Relaxed structures: MgHfPtZn

The amount of Al in MgHfPtZn was varied, by putting it in place of one Pt atom in cells of 32 and 16 atoms. In each cell the atoms and the lattice relaxed.

MgHfPtZn (F-43m), relaxed in optB88-vdW (VASP):
{"group": "F-43m", "cell": {"a": 6.493}, "sites": [["Hf", "4b", 0, 0, 0.5], ["Mg", "4a", 0, 0, 0], ["Pt", "4c", 0.25, 0.25, 0.25], ["Zn", "4d", 0.25, 0.25, 0.75]]}

MgHfPtZn (F-43m), relaxed in r2SCAN+SOC (our DFT code):
{"group": "F-43m", "cell": {"a": 6.456}, "sites": [["Hf", "4b", 0, 0, 0.5], ["Mg", "4a", 0, 0, 0], ["Pt", "4c", 0.25, 0.25, 0.25], ["Zn", "4d", 0.25, 0.25, 0.75]]}

MgHfPtZn (F-43m), relaxed in HSE06 (our DFT code):
{"group": "F-43m", "cell": {"a": 6.481}, "sites": [["Hf", "4b", 0, 0, 0.5], ["Mg", "4a", 0, 0, 0], ["Pt", "4c", 0.25, 0.25, 0.25], ["Zn", "4d", 0.25, 0.25, 0.75]]}

Al substituting for Pt in MgHfPtZn (F-43m), 12.5% Al, relaxed in r2SCAN (our DFT code):
{"group": "F-43m", "cell": {"a": 12.96}, "sites": [["Al", "4d", 0.25, 0.25, 0.75], ["Hf", "16e", 0.1219, 0.1219, 0.8781], ["Hf", "16e", 0.1255, 0.1255, 0.3745], ["Mg", "16e", 0.1231, 0.1231, 0.6231], ["Mg", "16e", 0.126, 0.126, 0.126], ["Pt", "4c", 0.25, 0.25, 0.25], ["Pt", "24f", 0, 0, 0.2515], ["Zn", "4a", 0, 0, 0], ["Zn", "4b", 0, 0, 0.5], ["Zn", "24g", 0.0021, 0.25, 0.75]]}

Al substituting for Pt in MgHfPtZn (F-43m), 12.5% Al, relaxed in PBEsol (our DFT code):
{"group": "F-43m", "cell": {"a": 12.9}, "sites": [["Al", "4d", 0.25, 0.25, 0.75], ["Hf", "16e", 0.1221, 0.1221, 0.8779], ["Hf", "16e", 0.1254, 0.1254, 0.3746], ["Mg", "16e", 0.123, 0.123, 0.623], ["Mg", "16e", 0.1259, 0.1259, 0.1259], ["Pt", "4c", 0.25, 0.25, 0.25], ["Pt", "24f", 0, 0, 0.2512], ["Zn", "4a", 0, 0, 0], ["Zn", "4b", 0, 0, 0.5], ["Zn", "24g", 0.0017, 0.25, 0.75]]}

Al substituting for Pt in MgHfPtZn (F-43m), 12.5% Al, relaxed in r2SCAN+SOC (our DFT code):
{"group": "F-43m", "cell": {"a": 12.948}, "sites": [["Al", "4d", 0.25, 0.25, 0.75], ["Hf", "16e", 0.1218, 0.1218, 0.8782], ["Hf", "16e", 0.1255, 0.1255, 0.3745], ["Mg", "16e", 0.123, 0.123, 0.623], ["Mg", "16e", 0.126, 0.126, 0.126], ["Pt", "4c", 0.25, 0.25, 0.25], ["Pt", "24f", 0, 0, 0.2515], ["Zn", "4a", 0, 0, 0], ["Zn", "4b", 0, 0, 0.5], ["Zn", "24g", 0.0021, 0.25, 0.75]]}

Al substituting for Pt in MgHfPtZn (F-43m), 12.5% Al, relaxed in HSE06 (our DFT code):
{"group": "F-43m", "cell": {"a": 13.0}, "sites": [["Al", "4d", 0.25, 0.25, 0.75], ["Hf", "16e", 0.1219, 0.1219, 0.8781], ["Hf", "16e", 0.1254, 0.1254, 0.3746], ["Mg", "16e", 0.1229, 0.1229, 0.6229], ["Mg", "16e", 0.126, 0.126, 0.126], ["Pt", "4c", 0.25, 0.25, 0.25], ["Pt", "24f", 0, 0, 0.2512], ["Zn", "4a", 0, 0, 0], ["Zn", "4b", 0, 0, 0.5], ["Zn", "24g", 0.0012, 0.25, 0.75]]}

Al substituting for Pt in MgHfPtZn (F-43m), 25% Al, relaxed in r2SCAN (our DFT code):
{"group": "P-43m", "cell": {"a": 6.502}, "sites": [["Al", "1a", 0, 0, 0], ["Hf", "4e", 0.2563, 0.2563, 0.2563], ["Mg", "4e", 0.2519, 0.2519, 0.7481], ["Pt", "3c", 0, 0.5, 0.5], ["Zn", "1b", 0.5, 0.5, 0.5], ["Zn", "3d", 0, 0, 0.5]]}

Al substituting for Pt in MgHfPtZn (F-43m), 25% Al, relaxed in PBEsol (our DFT code):
{"group": "P-43m", "cell": {"a": 6.472}, "sites": [["Al", "1a", 0, 0, 0], ["Hf", "4e", 0.2559, 0.2559, 0.2559], ["Mg", "4e", 0.2523, 0.2523, 0.7477], ["Pt", "3c", 0, 0.5, 0.5], ["Zn", "1b", 0.5, 0.5, 0.5], ["Zn", "3d", 0, 0, 0.5]]}

Al substituting for Pt in MgHfPtZn (F-43m), 25% Al, relaxed in optB88-vdW (VASP):
{"group": "P-43m", "cell": {"a": 6.531}, "sites": [["Al", "1a", 0, 0, 0], ["Hf", "4e", 0.2558, 0.2558, 0.2558], ["Mg", "4e", 0.2524, 0.2524, 0.7476], ["Pt", "3c", 0, 0.5, 0.5], ["Zn", "1b", 0.5, 0.5, 0.5], ["Zn", "3d", 0, 0, 0.5]]}

Al substituting for Pt in MgHfPtZn (F-43m), 25% Al, relaxed in r2SCAN+SOC (our DFT code):
{"group": "P-43m", "cell": {"a": 6.497}, "sites": [["Al", "1a", 0, 0, 0], ["Hf", "4e", 0.2562, 0.2562, 0.2562], ["Mg", "4e", 0.2519, 0.2519, 0.7481], ["Pt", "3c", 0, 0.5, 0.5], ["Zn", "1b", 0.5, 0.5, 0.5], ["Zn", "3d", 0, 0, 0.5]]}

Al substituting for Pt in MgHfPtZn (F-43m), 25% Al, relaxed in HSE06 (our DFT code):
{"group": "P-43m", "cell": {"a": 6.526}, "sites": [["Al", "1a", 0, 0, 0], ["Hf", "4e", 0.2567, 0.2567, 0.2567], ["Mg", "4e", 0.2524, 0.2524, 0.7476], ["Pt", "3c", 0, 0.5, 0.5], ["Zn", "1b", 0.5, 0.5, 0.5], ["Zn", "3d", 0, 0, 0.5]]}
